Relaxed structures: Fe6PtNi

A uniaxial stress strained Fe6PtNi along [110]. Positive strain is tensile. The atoms and the rest of the lattice relaxed, so that the only stress is the imposed one.

Fe6PtNi (P4/mmm), -1.5% uniaxial strain along [110], spin-polarized, relaxed in PBEsol (VASP):
{"group": "Cmmm", "cell": {"a": 5.451, "b": 5.486, "c": 6.301}, "sites": [["Fe", "2b", 0, 0.5, 0], ["Fe", "2c", 0, 0.5, 0.5], ["Fe", "8m", 0.25, 0.25, 0.2366], ["Ni", "2a", 0, 0, 0], ["Pt", "2d", 0, 0, 0.5]]}

Fe6PtNi (P4/mmm), -0.75% uniaxial strain along [110], spin-polarized, relaxed in PBEsol (VASP):
{"group": "Cmmm", "cell": {"a": 5.493, "b": 5.514, "c": 6.228}, "sites": [["Fe", "2b", 0, 0.5, 0], ["Fe", "2c", 0, 0.5, 0.5], ["Fe", "8m", 0.25, 0.25, 0.237], ["Ni", "2a", 0, 0, 0], ["Pt", "2d", 0, 0, 0.5]]}

Fe6PtNi (P4/mmm), +0.75% uniaxial strain along [110], spin-polarized, relaxed in PBEsol (VASP):
{"group": "Cmmm", "cell": {"a": 5.555, "b": 5.576, "c": 6.105}, "sites": [["Fe", "2b", 0, 0.5, 0], ["Fe", "2c", 0, 0.5, 0.5], ["Fe", "8m", 0.25, 0.25, 0.2376], ["Ni", "2a", 0, 0, 0], ["Pt", "2d", 0, 0, 0.5]]}

Fe6PtNi (P4/mmm), +1.5% uniaxial strain along [110], spin-polarized, relaxed in PBEsol (VASP) (doubtful):
{"group": "Cmmm", "cell": {"a": 5.582, "b": 5.617, "c": 6.036}, "sites": [["Fe", "2b", 0, 0.5, 0], ["Fe", "2c", 0, 0.5, 0.5], ["Fe", "8m", 0.25, 0.25, 0.2378], ["Ni", "2a", 0, 0, 0], ["Pt", "2d", 0, 0, 0.5]]}

Fe6PtNi (P4/mmm), +1.5% uniaxial strain along [110], other dimensions held, spin-polarized, relaxed in PBEsol (VASP):
{"group": "Cmmm", "cell": {"a": 5.534, "b": 5.617, "c": 6.167}, "sites": [["Fe", "2b", 0, 0.5, 0], ["Fe", "2c", 0, 0.5, 0.5], ["Fe", "8m", 0.25, 0.25, 0.2376], ["Ni", "2a", 0, 0, 0], ["Pt", "2d", 0, 0, 0.5]]}
